Relaxed structures: LiCoO2

One point defect at a time was put into LiCoO2: O vacancy; Co vacancy; H interstitial. The perfect cell has 28 atoms. Its lattice was held, and the atoms relaxed.

LiCoO2 (R-3m), relaxed in BLYP (SIESTA):
{"group": "R-3m", "cell": {"a": 2.887, "c": 14.225}, "sites": [["Co", "3b", 0, 0, 0.5], ["Li", "3a", 0, 0, 0], ["O", "6c", 0, 0, 0.239]]}

A neutral O vacancy in LiCoO2 (R-3m), 28-atom cell, relaxed in BLYP (SIESTA):
27
Lattice="-4.7416 2.8866 3.3332 -4.7416 -4.33 0.8333 4.7416 -1.4433 4.1665" pbc="T T T"
O -1.34 -1.466 0.822
Co -2.387 -2.947 1.629
Co -2.376 -0.007 1.665
O -3.384 -4.336 2.463
Li -0.026 -1.506 2.496
O -3.417 -1.416 2.519
O -3.383 1.473 2.509
Li -4.705 -2.997 3.262
O -1.337 -2.905 3.314
O -1.336 0.021 3.322
Li -4.708 0.111 3.272
Co -2.387 1.501 4.128
Co -2.376 -4.327 4.167
Co -2.372 -1.444 4.163
O 1.335 -1.445 4.163
Li 4.689 -1.445 4.162
Li -0.026 0.028 4.944
O -3.417 -2.883 4.961
Li -0.025 -2.859 5.048
O -3.417 -0.035 5.01
O -1.339 1.459 5.816
O -1.339 -4.329 5.851
O -1.336 -1.449 5.852
Li -4.706 -1.452 5.957
Co -2.384 -2.887 6.732
Co -2.376 0 6.657
O -3.384 -1.47 7.517

A neutral Co vacancy in LiCoO2 (R-3m), 28-atom cell, spin-polarized, relaxed in PBEsol (VASP):
{"group": "R3", "cell": {"a": 7.448, "c": 13.797}, "sites": [["Co", "9b", 0.0508, 0.2434, 0.3106], ["Co", "9b", 0.1406, 0.7175, 0.6435], ["Li", "3a", 0, 0, 0.1438], ["Li", "9b", 0.0466, 0.2263, 0.8021], ["Li", "9b", 0.1537, 0.7134, 0.152], ["O", "3a", 0, 0, 0.3816], ["O", "3a", 0, 0, 0.9059], ["O", "9b", 0.0451, 0.2367, 0.0491], ["O", "9b", 0.053, 0.2649, 0.5686], ["O", "9b", 0.1215, 0.7197, 0.3855], ["O", "9b", 0.1418, 0.7118, 0.9051]]}

A neutral Co vacancy in LiCoO2 (R-3m), 28-atom cell, spin-polarized, relaxed in BLYP (SIESTA):
{"group": "R3", "cell": {"a": 7.637, "c": 14.225}, "sites": [["Co", "9b", 0.0512, 0.8072, 0.0232], ["Co", "9b", 0.1406, 0.4228, 0.356], ["Li", "3a", 0, 0, 0.8563], ["Li", "9b", 0.047, 0.8194, 0.5152], ["Li", "9b", 0.1529, 0.4391, 0.8641], ["O", "3a", 0, 0, 0.0942], ["O", "3a", 0, 0, 0.6183], ["O", "9b", 0.0444, 0.8079, 0.7617], ["O", "9b", 0.0532, 0.787, 0.2812], ["O", "9b", 0.1203, 0.4004, 0.098], ["O", "9b", 0.1412, 0.4302, 0.6175]]}

A neutral H interstitial in LiCoO2 (R-3m), 28-atom cell, spin-polarized, relaxed in PBEsol (VASP):
{"group": "R3", "cell": {"a": 7.448, "c": 13.797}, "sites": [["Co", "3a", 0, 0, 0.9229], ["Co", "9b", 0.0497, 0.244, 0.5914], ["Co", "9b", 0.1426, 0.7134, 0.9236], ["H", "3a", 0, 0, 0.7452], ["Li", "3a", 0, 0, 0.4256], ["Li", "9b", 0.0384, 0.2339, 0.0906], ["Li", "9b", 0.1104, 0.7226, 0.4249], ["O", "3a", 0, 0, 0.184], ["O", "3a", 0, 0, 0.6724], ["O", "9b", 0.0448, 0.2344, 0.3303], ["O", "9b", 0.0504, 0.2362, 0.8484], ["O", "9b", 0.1431, 0.711, 0.6634], ["O", "9b", 0.1475, 0.7163, 0.1871]]}
